Crystal record: BeCd3Se4 (I-42m)

This crystal was derived from BeZn3Se4 (I-42m) by replacing Zn by Cd.

Structure relaxed by HSE06 in our DFT code. Also run on that structure: LAK (VASP). Relaxed separately: r2SCAN (our DFT code) and the machine-learned potential PET-MAD-S 1.6.

Computing times, on virtual CPUs of a shared AMD EPYC server
Method | k-points | One run
HSE06 (our DFT code) | 6×6×6 | 72 s on 8 CPUs
r2SCAN (our DFT code) | 6×6×6 | 75 s on 1 CPU
LAK (VASP) | 6×6×6 | not given
SCAN0 (VASP) | 3×3×3 | not given
PET-MAD-S 1.6 | n/a | under 1 s on 1 CPU
One run is the wall time to compute the 8-atom cell from scratch, at fixed geometry with those k-points, plus any analysis of its bands, orbitals and charges, which differs between methods. Semilocal runs correct the energies, forces and stresses of SCAN0 (VASP) for a coarse k-mesh, and a single run's time leaves them out.

Property | Method and value
Band gap (eV) | HSE06 gives 2.02, r2SCAN gives 1.58, LAK gives 1.94
Formation energy (eV/atom) | HSE06 gives −0.782, r2SCAN gives −0.783, PET-MAD-S 1.6 gives −0.796
Volume per atom (Å³) | HSE06 gives 25.39, r2SCAN gives 25.35, PET-MAD-S 1.6 gives 25.28
Bulk modulus (GPa) | PET-MAD-S 1.6 gives 55
Harmonic-mean electron mass (m_e) | r2SCAN gives 0.135, LAK gives 0.159
Harmonic-mean hole mass (m_e) | r2SCAN gives 0.31, LAK gives 0.35
Shear modulus (GPa) | PET-MAD-S 1.6 gives 22

In HSE06 the gap is direct. SCAN0 typically makes a semiconductor's gap 0.7 eV too wide. The hybrid SCAN0 in the program VASP disagrees on the band gap, giving 2.94 eV. Local-orbital LDA in the program GPAW disagrees on the band gap, giving 0.86 eV.

At 0 K, HSE06 finds no imaginary vibration at the zone centre.

The crystal is tetragonal (I-42m). Its primitive cell in extended XYZ format, in Å:
8
Lattice="-2.9485 2.9485 5.8408 2.9485 -2.9485 5.8408 2.9485 2.9485 -5.8408" pbc="T T T"
Be 0 0 5.841
Cd 0 0 0
Cd 2.949 0 2.92
Cd 0 2.949 2.92
Se 1.3 -1.3 4.529
Se 1.649 1.649 1.311
Se -1.3 1.3 4.529
Se 1.3 1.3 7.152

Be has 4 Se at 2.26 Å; Cd has 4 Se at 2.65 to 2.67 Å.